Relaxed structures: Rb2PbCl6

In Rb2PbCl6, one Pb atom in 4 was replaced by Ga, Zr or Bi. All runs used one cell of 36 atoms, in which the atoms and the lattice relaxed.

Ga substituting for Pb in Rb2PbCl6 (Fm-3m), 1 in 4, spin-polarized, relaxed in r2SCAN (VASP) (doubtful: the cell's symmetry or starting geometry may have kept it from a lower structure):
{"group": "Pm-3m", "cell": {"a": 10.191}, "sites": [["Cl", "6e", 0, 0, 0.2318], ["Cl", "6f", 0.2481, 0.5, 0.5], ["Cl", "12h", 0, 0.2506, 0.5], ["Ga", "1a", 0, 0, 0], ["Pb", "3c", 0, 0.5, 0.5], ["Rb", "8g", 0.2469, 0.2469, 0.2469]]}

Ga substituting for Pb in Rb2PbCl6 (Fm-3m), 1 in 4, spin-polarized, relaxed in PBEsol (GPAW) (doubtful: the cell's symmetry or starting geometry may have kept it from a lower structure):
{"group": "Pm-3m", "cell": {"a": 10.088}, "sites": [["Cl", "6e", 0, 0, 0.2345], ["Cl", "6f", 0.2496, 0.5, 0.5], ["Cl", "12h", 0, 0.2488, 0.5], ["Ga", "1a", 0, 0, 0], ["Pb", "3c", 0, 0.5, 0.5], ["Rb", "8g", 0.2461, 0.2461, 0.2461]]}

Zr substituting for Pb in Rb2PbCl6 (Fm-3m), 1 in 4, relaxed in r2SCAN (VASP):
{"group": "Pm-3m", "cell": {"a": 10.25}, "sites": [["Cl", "6e", 0, 0, 0.2412], ["Cl", "6f", 0.2476, 0.5, 0.5], ["Cl", "12h", 0, 0.2523, 0.5], ["Pb", "3c", 0, 0.5, 0.5], ["Rb", "8g", 0.2499, 0.2499, 0.2499], ["Zr", "1a", 0, 0, 0]]}

Zr substituting for Pb in Rb2PbCl6 (Fm-3m), 1 in 4, relaxed in PBEsol (GPAW):
{"group": "Pm-3m", "cell": {"a": 10.142}, "sites": [["Cl", "6e", 0, 0, 0.2421], ["Cl", "6f", 0.2494, 0.5, 0.5], ["Cl", "12h", 0, 0.2506, 0.5], ["Pb", "3c", 0, 0.5, 0.5], ["Rb", "8g", 0.2499, 0.2499, 0.2499], ["Zr", "1a", 0, 0, 0]]}

Bi substituting for Pb in Rb2PbCl6 (Fm-3m), 1 in 4, spin-polarized, relaxed in r2SCAN (VASP):
{"group": "Pm-3m", "cell": {"a": 10.289}, "sites": [["Bi", "1a", 0, 0, 0], ["Cl", "6e", 0, 0, 0.2525], ["Cl", "6f", 0.2471, 0.5, 0.5], ["Cl", "12h", 0, 0.2533, 0.5], ["Pb", "3c", 0, 0.5, 0.5], ["Rb", "8g", 0.251, 0.251, 0.251]]}

Bi substituting for Pb in Rb2PbCl6 (Fm-3m), 1 in 4, spin-polarized, relaxed in PBEsol (GPAW):
{"group": "Pm-3m", "cell": {"a": 10.178}, "sites": [["Bi", "1a", 0, 0, 0], ["Cl", "6e", 0, 0, 0.2541], ["Cl", "6f", 0.2491, 0.5, 0.5], ["Cl", "12h", 0, 0.2513, 0.5], ["Pb", "3c", 0, 0.5, 0.5], ["Rb", "8g", 0.2515, 0.2515, 0.2515]]}
